Relaxed structures: Li8CeO6

One point defect at a time was put into Li8CeO6: Li vacancy (3-fold site); O vacancy. The perfect cell has 30 atoms. Its lattice was held, and the atoms relaxed.

Li8CeO6 (R-3), relaxed in PBEsol (VASP):
{"group": "R-3", "cell": {"a": 5.58, "c": 16.02}, "sites": [["Ce", "3a", 0, 0, 0], ["Li", "6c", 0, 0, 0.3534], ["Li", "18f", 0.0194, 0.3122, 0.2098], ["O", "18f", 0.0069, 0.3552, 0.7519]]}

A neutral Li vacancy (3-fold site) in Li8CeO6 (R-3), 30-atom cell, spin-polarized, relaxed in PBEsol (VASP):
{"group": "R3", "cell": {"a": 5.58, "c": 32.04}, "sites": [["Ce", "3a", 0, 0, 0.0002], ["Ce", "3a", 0, 0, 0.5], ["Li", "3a", 0, 0, 0.1795], ["Li", "3a", 0, 0, 0.3286], ["Li", "3a", 0, 0, 0.8179], ["Li", "9b", 0.0211, 0.3048, 0.8951], ["Li", "9b", 0.043, 0.6678, 0.7711], ["Li", "9b", 0.0478, 0.3466, 0.3927], ["Li", "9b", 0.0522, 0.6909, 0.2733], ["O", "9b", 0.0111, 0.3754, 0.6228], ["O", "9b", 0.019, 0.6455, 0.7104], ["O", "9b", 0.0239, 0.3336, 0.4571], ["O", "9b", 0.0304, 0.6888, 0.2097]]}

A neutral O vacancy in Li8CeO6 (R-3), 30-atom cell, spin-polarized, relaxed in PBEsol (VASP):
29
Lattice="-5.5796 0 0 2.7898 -4.8321 0 2.7898 -1.6107 10.6801" pbc="T T T"
Ce -5.564 -0.002 0.01
Li -2.757 -1.623 0.425
O 1.014 -4.914 1.374
O -1.951 -3.236 1.375
O 0.984 -1.519 1.392
Li -0.757 -4.733 1.956
Li 1.685 -3.146 1.981
Li -0.875 -1.813 1.971
Li 1.111 -4.946 3.308
Li -2.012 -3.318 3.289
Li 0.944 -1.428 3.375
O -0.805 -4.805 3.91
O 1.84 -3.209 4.034
O -0.939 -1.704 3.969
Li -2.725 -1.645 4.947
Ce -0.058 -3.292 5.292
Li 2.627 -4.593 5.455
O 0.957 -4.668 6.728
O -1.768 -3.27 6.724
Li -0.95 -4.98 7.34
Li -1.264 -1.488 7.35
Li 2.097 -3.257 7.408
Li 0.884 -4.62 8.739
Li -1.635 -3.298 8.742
Li 0.758 -1.755 8.822
O -0.984 -4.963 9.284
O 1.963 -3.213 9.339
O -1.013 -1.518 9.297
Li 2.787 -4.82 10.321
